Crystal record: Ag4In2SnSb (Pm)

This crystal was built from Cu2InSn (P21/m) by relaxing it anew from a structure of space group Pmc21, then replacing 50% of the Sn by Sb in an ordered pattern, then replacing Cu by Ag.

r2SCAN: meta-GGA DFT (our DFT code), gave the structure
PBEsol: plane-wave DFT (our DFT code), relaxed for itself
MACE-MPA-0: machine-learned potential, relaxed for itself

Computing times, on virtual CPUs of a shared AMD EPYC server
Method | k-points | One run
r2SCAN (our DFT code) | 10×8×6 | 2.2 min on 2 CPUs
PBEsol (our DFT code) | 10×8×6 | 3 min on 1 CPU
mBEEF (VASP) | 10×8×6 | not given
r2SCAN (our DFT code, second run) | 10×8×6 | 3.8 min on 4 CPUs
HSEsol (our DFT code) | 8×7×5 | 3.1 min on 8 CPUs
HSE06 (our DFT code) | 8×7×5 | 4 min on 8 CPUs
MACE-MPA-0 | n/a | under 1 s on 1 CPU
One run is the wall time to compute the 8-atom cell from scratch, at fixed geometry with those k-points, plus any analysis of its bands, orbitals and charges, which differs between methods.

A machine-learned potential finds that this structure, once disturbed, distorts and gains at least 11 meV per atom. The density of states is a broadened average over interpolated bands, and can be 20% or more from the value at the Fermi level itself.

Monoclinic, Pm (No. 6), with a = 5.729 Å, b = 4.514 Å, c = 6.894 Å, β = 92.8°
Ag 1a (0.100, 0, 0.943), 1a (0.901, 0, 0.522), 1b (0.388, 1/2, 0.989), 1b (0.609, 1/2, 0.416)
In 1a (0.400, 0, 0.627), 1a (0.651, 0, 0.127)
Sb 1b (0.120, 1/2, 0.327)
Sn 1b (0.832, 1/2, 0.814)

Property | r2SCAN | PBEsol | MACE-MPA-0
Formation energy (eV/atom) | 0.064 | 0.013 | 0.010
Volume per atom (Å³) | 22.26 | 21.22 | 22.54
Bulk modulus (GPa) | n/a | n/a | 51
Density of states at E_F (states/eV per atom) | 0.36 | 0.37 | n/a

It has no band gap in r2SCAN. It has none in HSEsol or HSE06 either.

At 0 K, MACE-MPA-0 finds a vibration that is very soft or unstable. In r2SCAN it is unstable against its elements.